Hexagonal CaIn2SbP from first principles

This crystal was built from CaIn2AsP (P63mc; itself made from CaGa2P2 by substitution) by replacing As by Sb.

Method
PBE: plane-wave DFT (GPAW), gave the structure
SevenNet-0: machine-learned potential, relaxed for itself
LAK: meta-GGA DFT (VASP), at the PBE geometry

Computing times, on virtual CPUs of a shared server
Method | k-points | One run
PBE (GPAW) | 9×9×2 | 3.6 min on 4 CPUs
LAK (VASP) | 9×9×2 | not given
SevenNet-0 | n/a | under 1 s on 1 CPU
One run is the wall time to compute the 10-atom cell from scratch, at fixed geometry with those k-points, plus any analysis of its bands, orbitals and charges, which differs between methods.

The formation energy's elemental references include orthorhombic P.

Structure
data_CaIn2SbP
_symmetry_space_group_name_H-M 'P63mc'
_symmetry_Int_Tables_number 186
_cell_length_a 4.292
_cell_length_b 4.292
_cell_length_c 18.17
_cell_angle_alpha 90
_cell_angle_beta 90
_cell_angle_gamma 120
loop_
_atom_site_label
_atom_site_fract_x
_atom_site_fract_y
_atom_site_fract_z
P1 0.6667 0.3333 0.3966
Ca1 0 0 0.4884
Sb1 0.6667 0.3333 0.1035
In1 0.3333 0.6667 0.3333
In2 0.3333 0.6667 0.1783

Ca has 3 P at 2.99 and 3 Sb at 3.24 Å.

Properties
Band gap (eV): PBE gives 0.00, LAK gives 0.35
Formation energy (eV/atom): PBE gives −0.489, SevenNet-0 gives −0.482
Volume per atom (Å³): PBE gives 28.99, SevenNet-0 gives 29.27
Bulk modulus (GPa): SevenNet-0 gives 39
Harmonic-mean electron mass (m_e): LAK gives 0.227

It has no band gap in PBE. Local-orbital PBE+D4 in the program CP2K has no result, as its relaxation didn't settle in 14 steps.

Stability
At 0 K, SevenNet-0 finds no imaginary vibration in a supercell of 40 atoms.